Tetragonal TlGaSeTe from first principles

TlGaSeTe was built from TlGaSeTe (Fmmm; itself made from InGaSe2 by substitution) by rearranging the Se and Te atoms into a pattern of space group P42/mcm.

Method
We optimised the atoms and lattice with plane-wave PBEsol in VASP, keeping the symmetry. We then ran the hybrid PBE0@PBE (GPAW) on the result. For comparison we relaxed it with the machine-learned potential MACE-MPA-0.

Computing times, on virtual CPUs of a shared server
Method | k-points | One run
PBEsol (VASP) | 4×3×3 | not given
PBE0@PBE (GPAW) | 2×2×2 | 3.4 min on 4 CPUs
MACE-MPA-0 | n/a | under 1 s on 1 CPU
One run is the wall time to compute the 16-atom cell from scratch, at fixed geometry with those k-points, plus any analysis of its bands, orbitals and charges, which differs between methods.

Spin-orbit coupling is left out of the properties listed below, though the crystal holds Te and Tl.

Properties
Band gap (eV): PBEsol gives 0.03, PBE0@PBE gives 1.13
Formation energy (eV/atom): PBEsol gives −0.416, MACE-MPA-0 gives −0.476
Volume per atom (Å³): PBEsol gives 27.48, MACE-MPA-0 gives 30.59

Stability
At 0 K, MACE-MPA-0 finds it unstable, with imaginary vibration at the zone centre (down to 27i cm⁻¹). In PBEsol another ordering, of space group P4/mbm, lies 8 meV/atom lower.

Structure
The crystal is tetragonal (P42/mcm). Its primitive cell in extended XYZ format, in Å:
16
Lattice="-6.554 0 0 0 -5.7067 5.8756 0 5.8756 5.7067" pbc="T T T"
Ga -4.835 0 0
Ga -1.558 0.084 5.791
Ga -1.558 0 0
Ga -4.835 0.084 5.791
Se -3.196 4.041 5.733
Se -3.196 -3.872 5.849
Se -6.473 0.142 9.748
Se -6.473 0.027 1.834
Te -6.473 -1.984 5.821
Te -6.473 2.153 5.761
Te -3.196 0.054 3.722
Te -3.196 0.115 7.86
Tl -1.558 -2.853 2.938
Tl -4.835 2.938 2.853
Tl -4.835 -2.853 2.938
Tl -1.558 2.938 2.853